Co7Ni (Pmm2)

The starting structure is that of Co (P6_3/mmc), with 1/8 of the Co replaced by Ni in one ordered arrangement.

How was it computed?
We optimised the atoms and lattice with plane-wave r2SCAN in VASP, keeping the symmetry. We then ran LAK (VASP) on the result. For comparison we relaxed it with PBEsol (VASP) and the machine-learned potential PET-OMat-S.

Computing times, on virtual CPUs of a shared AMD EPYC server
Method | k-points | One run
r2SCAN (VASP) | 9×7×9 | not given
r2SCAN (GPAW) | 9×7×9 | 14 min on 8 CPUs
PBEsol (VASP) | 9×7×9 | not given
LAK (VASP) | 9×7×9 | not given
PET-OMat-S | n/a | under 1 s on 1 CPU
One run is the wall time to compute the 8-atom cell from scratch, at fixed geometry with those k-points, plus any analysis of its bands, orbitals and charges, which differs between methods.

r2SCAN tends to overstate a metal's moments. The density of states is a broadened average over interpolated bands, and can be 20% or more from the value at the Fermi level itself. The spins were started parallel, and another order may lie lower.

Where are the atoms?
The crystal is orthorhombic, Pmm2 (No. 25), with a = 4.001 Å, b = 4.948 Å, c = 4.285 Å. Its sites are Co 1d (1/2, 1/2, 0.332), 2g (0, 0.249, 0.166), 1c (1/2, 0, 0.334), 2h (1/2, 0.250, 0.834), 1b (0, 1/2, 0.669); Ni 1a (0, 0, 0.666).

What is known of its stability?
At 0 K, PET-OMat-S finds no imaginary vibration in a supercell of 64 atoms.

What does the calculation predict?
Property | r2SCAN | PBEsol | PET-OMat-S | LAK
Formation energy (eV/atom) | −0.015 | −0.008 | −0.005 | n/a
Spin moment per atom (μB) | 1.62 | 1.45 | n/a | 1.65
Volume per atom (Å³) | 10.60 | 10.32 | 10.79 | n/a
Bulk modulus (GPa) | n/a | n/a | 155 | n/a
Density of states at E_F (states/eV per atom) | 0.78 | 0.82 | n/a | 0.70

It has no band gap in r2SCAN, and the states at the Fermi level are mainly Co d. The force field MEAM disagrees on the bulk modulus, giving 202 GPa.